Cs3AuSe (P63/mmc)

This crystal was modelled from Cs3AgS (P63/mmc; itself made from Cs3AuO by substitution) by replacing Ag by Au, then replacing S by Se.

Structure relaxed by r2SCAN in the program VASP. Also run on that structure: the hybrid HSE06@PBE (GPAW). Relaxed separately: PBEsol (Quantum ESPRESSO) and the machine-learned potential PET-OMAD-S.

Computing times, on virtual CPUs of a shared server
Method | k-points | One run
r2SCAN (VASP) | 3×3×3 | not given
r2SCAN (GPAW) | 3×3×3 | 11 min on 8 CPUs
PBEsol (Quantum ESPRESSO) | 3×3×3 | not given
rSCAN (GPAW) | 3×3×3 | 11 min on 4 CPUs
HSE06@PBE (GPAW) | 2×2×2 | 2.1 min on 4 CPUs
PET-OMAD-S | n/a | under 1 s on 1 CPU
One run is the wall time to compute the 10-atom cell from scratch, at fixed geometry with those k-points, plus any analysis of its bands, orbitals and charges, which differs between methods.

A machine-learned potential finds that this structure, once disturbed, distorts and gains at least 76 meV per atom.

{"space_group": "P63/mmc (No. 194)", "abc_angstrom": [8.427, 8.427, 9.002], "angles": [90, 90, 120], "sites": [["Se", "2a", 0, 0, 0], ["Au", "2d", 0.6667, 0.3333, 0.25], ["Cs", "6h", 0.1719, 0.3439, 0.25]]}

Band gap (eV): r2SCAN gives 2.06, HSE06@PBE gives 2.59, PBEsol gives 1.82
Formation energy (eV/atom): r2SCAN gives −0.715, PBEsol gives −0.532, PET-OMAD-S gives −0.521
Volume per atom (Å³): r2SCAN gives 55.37, PBEsol gives 52.45, PET-OMAD-S gives 52.69
Harmonic-mean electron mass (m_e): r2SCAN gives 0.594, PBEsol gives 0.560
Harmonic-mean hole mass (m_e): r2SCAN gives 3.07, PBEsol gives 2.89

In r2SCAN the gap is indirect; the valence edge is mainly Se p.

At 0 K, PET-OMAD-S finds it unstable, with imaginary vibration at the zone centre (down to 26i cm⁻¹).